Fe3Pb2Ge (P-6m2)

This crystal was derived from FeGe (P6/mmm) by replacing 66.7% of the Ge by Pb in an ordered pattern.

Method
We optimised the atoms and lattice with plane-wave PBEsol in VASP, keeping the symmetry. We then ran r2SCAN (GPAW) and v2-sregTM (VASP) on the result. For comparison we relaxed it with the machine-learned potential PET-OMat-S.

Computing times, on virtual CPUs of a shared Intel Xeon server
Method | k-points | One run
PBEsol (VASP) | 8×8×9 | not given
r2SCAN (GPAW) | 8×8×9 | 4.9 min on 8 CPUs
v2-sregTM (VASP) | 8×8×9 | not given
PET-OMat-S | n/a | under 1 s on 1 CPU
PBEsol+DMFT (w2dynamics) | 10×10×10 | not given
One run is the wall time to compute the 6-atom cell from scratch, at fixed geometry with those k-points, plus any analysis of its bands, orbitals and charges, which differs between methods. DMFT's k-points and times are for primitive cells, which can have fewer atoms, and one run covers its bands and all the iterations of its loop.

v2-sregTM is a simplified and regularised form of Tao and Mo's meta-GGA. The density of states is a broadened average over interpolated bands, and can be 20% or more from the value at the Fermi level itself. The spins were started parallel, and another order may lie lower.

Structure
data_Fe3Pb2Ge
_symmetry_space_group_name_H-M 'P-6m2'
_symmetry_Int_Tables_number 187
_cell_length_a 5.348
_cell_length_b 5.348
_cell_length_c 4.196
_cell_angle_alpha 90
_cell_angle_beta 90
_cell_angle_gamma 120
loop_
_atom_site_label
_atom_site_fract_x
_atom_site_fract_y
_atom_site_fract_z
Fe1 0.5157 0.0313 0
Pb1 0 0 0
Pb2 0.3333 0.6667 0.5
Ge1 0.6667 0.3333 0.5

Properties
Property | Method and value
Formation energy (eV/atom) | PBEsol gives 0.187, PET-OMat-S gives 0.215
Spin moment per atom (μB) | PBEsol gives 1.00, r2SCAN gives 1.18, v2-sregTM gives 1.07
Volume per atom (Å³) | PBEsol gives 17.32, PET-OMat-S gives 18.10
Bulk modulus (GPa) | PET-OMat-S gives 69
Density of states within 0.4 eV of E_F (states/eV per atom) | PBEsol gives 0.87, r2SCAN gives 0.50, v2-sregTM gives 0.62

It has no band gap in PBEsol, and the states at the Fermi level are mainly Fe d. Dynamical mean-field theory (PBEsol+DMFT in w2dynamics; U = 6.6 eV and J = 0.82 eV on Fe d) describes the paramagnet at 600 K. Such results depend on U and J. The paramagnet is a metal whose quasiparticles are damped, so its mass enhancement is rough. It has a mass enhancement of 3.5 and unscreened d moments of up to 1.4 μB.

Stability
At 0 K, PET-OMat-S finds no imaginary vibration in a supercell of 48 atoms. In PBEsol it is unstable against its elements.